Relaxed structures: SrAlGeH

In SrAlGeH, every Al atom was replaced by Sc or Ga. Each began in the structure of SrAlGeH, and the atoms and the lattice relaxed within its symmetry.

SrAlGeH (P3m1), relaxed in PBEsol (VASP):
{"group": "P3m1", "cell": {"a": 4.232, "c": 4.84}, "sites": [["Al", "1a", 0, 0, 0.4624], ["Ge", "1c", "2/3", "1/3", 0.5617], ["H", "1a", 0, 0, 0.0997], ["Sr", "1b", "1/3", "2/3", 0.0054]]}

SrAlGeH (P3m1), relaxed in PBE (CP2K):
{"group": "P3m1", "cell": {"a": 4.282, "c": 5.039}, "sites": [["Al", "1a", 0, 0, 0.4568], ["Ge", "1c", "2/3", "1/3", 0.5614], ["H", "1a", 0, 0, 0.1087], ["Sr", "1b", "1/3", "2/3", 0.0023]]}

SrScGeH (P-6m2), relaxed in LDA (GPAW):
{"group": "P-6m2", "cell": {"a": 4.541, "c": 4.373}, "sites": [["Ge", "1f", "2/3", "1/3", 0.5], ["H", "1a", 0, 0, 0], ["Sc", "1b", 0, 0, 0.5], ["Sr", "1c", "1/3", "2/3", 0]]}

SrScGeH (P-6m2), relaxed in r2SCAN (GPAW):
{"group": "P-6m2", "cell": {"a": 4.609, "c": 4.566}, "sites": [["Ge", "1f", "2/3", "1/3", 0.5], ["H", "1a", 0, 0, 0], ["Sc", "1b", 0, 0, 0.5], ["Sr", "1c", "1/3", "2/3", 0]]}

SrScGeH (P-6m2), relaxed in PBE (CP2K):
{"group": "P-6m2", "cell": {"a": 4.653, "c": 4.577}, "sites": [["Ge", "1f", "2/3", "1/3", 0.5], ["H", "1a", 0, 0, 0], ["Sc", "1b", 0, 0, 0.5], ["Sr", "1c", "1/3", "2/3", 0]]}

SrScGeH (P3m1), held on the lattice of SrAlGeH, relaxed in PBEsol (VASP):
{"group": "P3m1", "cell": {"a": 4.232, "c": 4.84}, "sites": [["Ge", "1c", "2/3", "1/3", 0.5857], ["H", "1a", 0, 0, 0.0568], ["Sc", "1a", 0, 0, 0.4763], ["Sr", "1b", "1/3", "2/3", 0.0104]]}
